Relaxed structures: ScAlPAs

Films of ScAlPAs with (100) faces were cut to different thicknesses. Each has the bulk's composition, and bare surfaces. Indices refer to the conventional cell of the ordered crystal (Pmn21). The in-plane lattice was held at the bulk's, and all atoms relaxed.

The (100) surface of ScAlPAs (Pmn21), 6.1 Å film, relaxed in PBEsol (GPAW):
12
Lattice="7.7296 0 0 0 5.6155 0 0 0 17.0835" pbc="T T F"
As 4.555 2.38 6.207
P 7.317 5.079 6.448
Sc 4.82 5.235 6.479
Al 6.806 2.879 6.908
P 0.613 2.199 8.542
Sc 3.242 2.389 8.542
As 3.17 5.182 8.542
Al 0.6 5.414 8.542
Al 6.806 2.879 10.176
P 7.317 5.079 10.635
Sc 4.82 5.235 10.605
As 4.555 2.38 10.876

The (100) surface of ScAlPAs (Pmn21), 8.2 Å film, relaxed in PBEsol (GPAW) (doubtful: the cells may differ in a second way, such as a distortion that only some of them made, so their differences needn't come from the stated change):
16
Lattice="7.7296 0 0 0 5.6155 0 0 0 19.1253" pbc="T T F"
As 3.75 2.36 6.347
Sc 3.97 5.224 6.69
P 6.12 5.074 7.713
Al 5.683 2.691 7.754
P 0.273 2.347 7.976
Al 0.238 0.165 8.91
Sc 2.658 2.309 8.889
As 2.638 5.101 8.892
As 5.091 2.293 10.233
Al 7.492 2.972 10.215
Sc 5.072 5.116 10.236
P 7.456 5.155 11.149
P 1.609 2.266 11.413
Al 2.047 5.499 11.371
Sc 3.759 2.416 12.435
As 3.979 5.168 12.778
